Relaxed structures: TaWS3Se

The amount of P in TaWS3Se was varied, by putting it in place of one S atom (site 1 of 3) in cells of 24 and 12 atoms. In each cell the atoms and the lattice relaxed.

P substituting for S (site 1 of 3) in TaWS3Se (P3m1), 8.33% P, relaxed in PBE+D3(BJ) (VASP):
{"group": "P3m1", "cell": {"a": 6.531, "c": 12.122}, "sites": [["P", "1a", 0, 0, 0.6181], ["S", "1a", 0, 0, 0.8725], ["S", "1c", "2/3", "1/3", 0.3873], ["S", "3d", 0.0003, 0.5002, 0.6203], ["S", "3d", 0.165, 0.33, 0.3881], ["S", "3d", 0.5014, 0.0027, 0.8723], ["Se", "1c", "2/3", "1/3", 0.116], ["Se", "3d", 0.1671, 0.3342, 0.1138], ["Ta", "1a", 0, 0, 0.2575], ["Ta", "3d", 0.0026, 0.5013, 0.2603], ["W", "1c", "2/3", "1/3", 0.7458], ["W", "3d", 0.1664, 0.3329, 0.7461]]}

P substituting for S (site 1 of 3) in TaWS3Se (P3m1), 16.7% P, relaxed in PBE+D3(BJ) (VASP):
12
Lattice="3.29 0 0 -1.645 2.8492 0 0 0 23.2968" pbc="T T T"
Se 2.453 0.48 1.584
Ta 0.808 1.43 3.328
S 2.453 0.48 4.851
P 2.453 0.48 6.968
W -0.837 2.38 8.409
S 2.453 0.48 9.943
Se -0.837 2.38 12.854
Ta 2.453 0.48 14.606
S -0.837 2.38 16.144
S 0.808 1.43 18.887
W 2.453 0.48 20.41
S 0.808 1.43 21.939
